Relaxed structures: CrO3

The amount of V in CrO3 was varied, by putting it in place of one Cr atom in cells of 32 and 16 atoms. In each cell the atoms and the lattice relaxed.

V substituting for Cr in CrO3 (Ama2), 12.5% V, spin-polarized, relaxed in PBE+D3(BJ) (VASP):
32
Lattice="-4.6928 -0.02 5.7857 4.6928 0.02 5.7857 0.0358 8.521 0" pbc="T T T"
Cr 0.052 0.815 1.446
O -0.513 2.297 1.446
O -0.542 5.104 1.446
O -0.521 0.021 2.903
O 1.821 4.158 2.948
O -2.816 1.881 4.239
Cr -2.25 3.361 4.314
O -0.561 6.233 4.346
O -3.076 7.567 4.308
O 1.877 1.901 4.44
O -0.671 3.287 4.382
Cr 2.443 3.381 4.365
O 1.617 7.587 4.371
Cr 0.041 7.7 4.354
O -2.872 4.138 5.731
O -0.542 0.035 5.791
O 4.171 0.041 5.775
O 1.953 4.272 5.818
O -3.059 0.868 7.232
Cr 0.012 0.877 7.232
O 1.591 0.933 7.232
O -0.545 2.365 7.232
V -2.543 5.085 7.232
Cr 2.549 5.088 7.232
O -1.004 5.592 7.232
O -3.35 6.586 7.232
O 1.99 6.57 7.232
O 1.953 4.272 8.646
O -0.542 0.035 8.673
O -0.671 3.287 10.082
O -0.561 6.233 10.118
Cr 0.041 7.7 10.11

V substituting for Cr in CrO3 (Ama2), 25% V, spin-polarized, relaxed in PBE+D3(BJ) (VASP):
16
Lattice="4.7338 0.1152 0 0 0 5.8277 -0.2162 -8.3272 0" pbc="T T T"
O 4.046 -8.148 0.006
Cr -0.148 -7.436 1.457
O 1.429 -7.313 1.457
O 3.974 -5.85 1.457
V 2.227 -3.346 1.457
O 3.832 -2.935 1.457
O 1.565 -1.808 1.457
O 4.046 -8.148 2.908
O 1.736 -4.221 2.938
O 1.722 -6.532 4.371
O 3.871 -5.117 4.371
Cr 2.288 -5.049 4.371
O 4.141 -2.116 4.371
O 1.612 -0.948 4.371
Cr 0.043 -0.781 4.371
O 1.736 -4.221 5.804
